Relaxed structures: AuPS2

In AuPS2, a fraction x of the S atoms was replaced by Se. Every composition used one cell of 8 atoms with 4 of these sites, and the atoms and the lattice relaxed.

AuPS2 (Cm), relaxed in vdW-DF3-opt1 (Quantum ESPRESSO):
{"group": "Cm", "cell": {"a": 11.31, "b": 3.617, "c": 4.288, "beta": 103.22}, "sites": [["Au", "2a", 0.4981, 0.5, 0.0073], ["P", "2a", 0.0604, 0.5, 0.7216], ["S", "2a", 0.2211, 0.5, 0.6211], ["S", "2a", 0.4174, 0, 0.2982]]}

AuPS2 (Cm), relaxed in HSE06+D3(BJ) (our DFT code):
{"group": "Cm", "cell": {"a": 11.237, "b": 3.556, "c": 4.244, "beta": 103.66}, "sites": [["Au", "2a", 0.499, 0.5, 0.0091], ["P", "2a", 0.0604, 0.5, 0.721], ["S", "2a", 0.2195, 0.5, 0.6199], ["S", "2a", 0.4181, 0, 0.2981]]}

Au2P2SeS3 (P1), relaxed in rVV10 (our DFT code):
8
Lattice="-4.4069 3.6839 -0.003 -4.4058 -3.6825 0.0005 1.2447 -1.8447 5.6837" pbc="T T T"
P -3.025 1.842 0.64
P -3.029 -1.843 0.667
S -2.242 -1.836 2.468
Se -6.503 -1.837 2.569
S -4.705 -3.691 4.768
S -4.705 -0.001 4.788
Au -3.194 -1.847 5.654
Au 1.212 -1.845 5.654

Au2P2SeS3 (P1), relaxed in HSE06+D3(BJ) (our DFT code):
8
Lattice="-4.2439 3.5675 -0.0602 -4.2427 -3.5661 -0.0568 1.2742 -1.7863 5.5556" pbc="T T T"
P -2.923 -1.784 0.625
P -2.92 1.783 0.598
Se -6.21 -1.778 2.402
S -2.107 -1.779 2.378
S -4.449 -3.576 4.566
S -4.45 0 4.588
Au -3.024 -1.79 5.482
Au 1.223 -1.785 5.537

AuPSeS (P1), relaxed in r2SCAN+D3(BJ) (our DFT code):
8
Lattice="-4.3263 3.6389 -0.0459 -4.3335 -3.6473 -0.0481 1.2798 -1.8187 5.7709" pbc="T T T"
Au -0.018 0.011 0.011
P -2.982 1.82 0.63
P -2.996 -1.826 0.686
S -2.15 -1.816 2.432
Se -6.464 -1.849 2.5
Se -4.531 0.006 4.686
S -4.542 -3.645 4.854
Au -3.064 -1.83 5.72

AuPSeS (P1), relaxed in rVV10 (our DFT code):
8
Lattice="-4.4349 3.7239 -0.0078 -4.4444 -3.735 -0.0064 1.2591 -1.8642 5.7169" pbc="T T T"
Au -0.025 0.011 0.005
P -3.066 1.864 0.648
P -3.081 -1.87 0.706
S -2.201 -1.851 2.468
Se -6.615 -1.909 2.594
Se -4.71 0.002 4.651
S -4.73 -3.735 4.841
Au -3.199 -1.875 5.692

AuPSeS (P1), relaxed in vdW-DF3-opt1 (Quantum ESPRESSO):
8
Lattice="-4.3174 3.6683 -0.0442 -4.3264 -3.6788 -0.0422 1.2734 -1.8369 5.6376" pbc="T T T"
Au -0.041 0.013 0.006
P -2.999 1.836 0.625
P -3.008 -1.842 0.679
S -2.102 -1.823 2.423
Se -6.399 -1.878 2.507
Se -4.533 0.002 4.52
S -4.547 -3.68 4.703
Au -3.083 -1.85 5.58

AuPSeS (P1), relaxed in HSE06+D3(BJ) (our DFT code):
8
Lattice="-4.2628 3.6069 -0.0656 -4.2703 -3.6157 -0.0683 1.2896 -1.8024 5.5827" pbc="T T T"
Au -0.046 0.015 0.014
P -2.956 1.805 0.601
P -2.964 -1.81 0.659
Se -6.294 -1.838 2.413
S -2.066 -1.799 2.377
Se -4.445 0.008 4.462
S -4.458 -3.613 4.621
Au -3.019 -1.815 5.513

Au2P2Se3S (P1), relaxed in rVV10 (our DFT code):
8
Lattice="-4.4631 3.7393 -0.0128 -4.463 -3.7389 -0.0001 1.2665 -1.8794 5.7798" pbc="T T T"
P -3.099 -1.871 0.646
P -3.108 1.865 0.671
Se -2.222 -1.889 2.611
Se -6.565 -1.83 2.573
Se -4.746 -3.754 4.703
S -4.762 -0.016 4.907
Au -3.233 -1.878 5.768
Au 1.236 -1.89 5.754

Au2P2Se3S (P1), relaxed in HSE06+D3(BJ) (our DFT code):
8
Lattice="-4.2696 3.6237 -0.0751 -4.2696 -3.6237 -0.0654 1.2967 -1.8192 5.6467" pbc="T T T"
Au -4.329 0.005 -0.064
P -2.975 -1.812 0.602
P -2.976 1.808 0.63
Se -6.227 -1.787 2.396
Se -2.066 -1.821 2.491
Se -4.45 -3.636 4.507
S -4.462 -0.012 4.685
Au 1.245 -1.832 5.636

AuPSe2 (P1), relaxed in r2SCAN+D3(BJ) (our DFT code):
8
Lattice="-4.3812 3.6962 -0.0603 -4.3814 -3.6964 -0.0606 1.3132 -1.8479 5.8596" pbc="T T T"
Au -4.393 0 -0.048
Au -0.012 0 0.013
P -3.059 -1.848 0.658
P -3.059 1.848 0.658
Se -6.522 -1.849 2.491
Se -2.141 -1.849 2.551
Se -4.56 -3.696 4.787
Se -4.56 0 4.787

AuPSe2 (P1), relaxed in rVV10 (our DFT code):
8
Lattice="-4.5134 3.7851 -0.0193 -4.5122 -3.7835 -0.0185 1.2985 -1.893 5.7789" pbc="T T T"
Au -4.533 -0.001 -0.015
Au -0.02 -0.001 0.004
P -3.165 -1.892 0.673
P -3.165 1.892 0.673
Se -6.699 -1.887 2.579
Se -2.186 -1.888 2.597
Se -4.768 -3.786 4.733
Se -4.769 -0.002 4.733

AuPSe2 (P1), relaxed in vdW-DF3-opt1 (Quantum ESPRESSO):
8
Lattice="-4.3873 3.7275 -0.0555 -4.385 -3.7246 -0.0553 1.311 -1.8636 5.686" pbc="T T T"
Au -4.424 -0.001 -0.048
Au -0.038 -0.003 0.007
P -3.088 -1.863 0.647
P -3.089 1.863 0.647
Se -6.467 -1.853 2.486
Se -2.081 -1.855 2.541
Se -4.579 -3.728 4.586
Se -4.581 -0.002 4.586

AuPSe2 (P1), relaxed in HSE06+D3(BJ) (our DFT code):
8
Lattice="-4.3073 3.6676 -0.0843 -4.3079 -3.6683 -0.0822 1.3246 -1.8355 5.639" pbc="T T T"
Au -4.353 -0.001 -0.066
Au -0.045 0 0.018
P -3.027 -1.834 0.626
P -3.027 1.834 0.625
Se -6.335 -1.834 2.394
Se -2.027 -1.834 2.477
Se -4.462 -3.671 4.522
Se -4.461 -0.003 4.521
